Computed properties of Mn3Cu3Sn2 (Amm2)

The starting structure is that of Mn3Sn (P6_3/mmc), with half of the Mn replaced by Cu in one ordered arrangement.

Structure relaxed by PBE in the program GPAW. Also run on that structure: r2SCAN (VASP). Relaxed separately: the machine-learned potential MACE-MPA-0.

Computing times, on virtual CPUs of a shared server
Method | k-points | One run
PBE (GPAW) | 8×7×7 | 3.5 min on 8 CPUs
r2SCAN (VASP) | 8×7×7 | not given
MACE-MPA-0 | n/a | under 1 s on 1 CPU
One run is the wall time to compute the 8-atom cell from scratch, at fixed geometry with those k-points, plus any analysis of its bands, orbitals and charges, which differs between methods.

The density of states is a broadened average over interpolated bands, and can be 20% or more from the value at the Fermi level itself. The formation energy's elemental references include antiferromagnetic fcc Mn. The spins were started parallel, and another order may lie lower.

data_Mn3Cu3Sn2
_symmetry_space_group_name_H-M 'Amm2'
_symmetry_Int_Tables_number 38
_cell_length_a 4.353
_cell_length_b 5.583
_cell_length_c 9.717
_cell_angle_alpha 90
_cell_angle_beta 90
_cell_angle_gamma 90
loop_
_atom_site_label
_atom_site_fract_x
_atom_site_fract_y
_atom_site_fract_z
Mn1 0 0 0.1568
Mn2 0.5 0.2323 0.0834
Cu1 0 0.2712 0.4187
Cu2 0.5 0 0.8416
Sn1 0.5 0 0.3371
Sn2 0 0 0.6602

Property | Method and value
Formation energy (eV/atom) | PBE gives 0.123, MACE-MPA-0 gives 0.082
Spin moment per atom (μB) | PBE gives 1.04, r2SCAN gives 1.33
Volume per atom (Å³) | PBE gives 14.76, MACE-MPA-0 gives 14.90
Bulk modulus (GPa) | MACE-MPA-0 gives 75
Density of states within 0.4 eV of E_F (states/eV per atom) | PBE gives 0.72, r2SCAN gives 0.56

It has no band gap in PBE, and the states at the Fermi level are mainly Mn d.

At 0 K, MACE-MPA-0 finds no imaginary vibration in a supercell of 64 atoms. In PBE it is unstable against its elements.